Relaxed structures: Pb5S4Se

Films of Pb5S4Se with (11-20) faces were cut to different thicknesses. Each has the bulk's composition, and bare surfaces. Indices refer to the conventional cell of the ordered crystal (R-3m). On the cubic axes of the simpler crystal in which S and Se aren't told apart, (11-20) is of the type {110}. The in-plane lattice was held at the bulk's, and all atoms relaxed.

The (11-20) surface of Pb5S4Se (R-3m), 8.4 Å film, relaxed in PBEsol (Quantum ESPRESSO):
40
Lattice="17.3034 -0.0001 0 -1.0185 7.1996 0 0 0 19.3026" pbc="T T F"
Se 8.652 0 6.494
Pb 13.785 0.677 6.515
Pb 6.498 2.212 6.484
Pb -0.509 3.6 6.512
Pb 9.787 4.987 6.484
Pb 2.5 6.522 6.515
S 1.506 1.453 6.741
S 11.783 2.858 6.699
S 4.502 4.341 6.699
S 14.779 5.746 6.741
S 5.041 0.761 8.261
S 15.285 2.145 8.25
Se 8.142 3.6 8.336
S 1 5.054 8.25
S 11.244 6.438 8.261
Pb 10.239 1.384 8.409
Pb 6.046 5.816 8.409
Pb 0 0 8.497
Pb 3.022 2.911 8.487
Pb 13.263 4.289 8.487
Pb 13.772 0.689 10.815
Pb -0.509 3.6 10.806
Pb 2.513 6.51 10.815
Pb 6.555 2.216 10.894
Pb 9.73 4.984 10.894
Se 8.652 0 10.967
S 11.753 2.839 11.042
S 4.532 4.361 11.042
S 1.509 1.455 11.052
S 14.776 5.745 11.052
S 5.011 0.742 12.603
S 15.288 2.146 12.561
S 0.997 5.053 12.561
S 11.274 6.458 12.603
Pb 0 0 12.791
Pb 10.296 1.388 12.818
Pb 3.009 2.923 12.787
Se 8.142 3.6 12.809
Pb 13.276 4.277 12.787
Pb 5.989 5.812 12.818
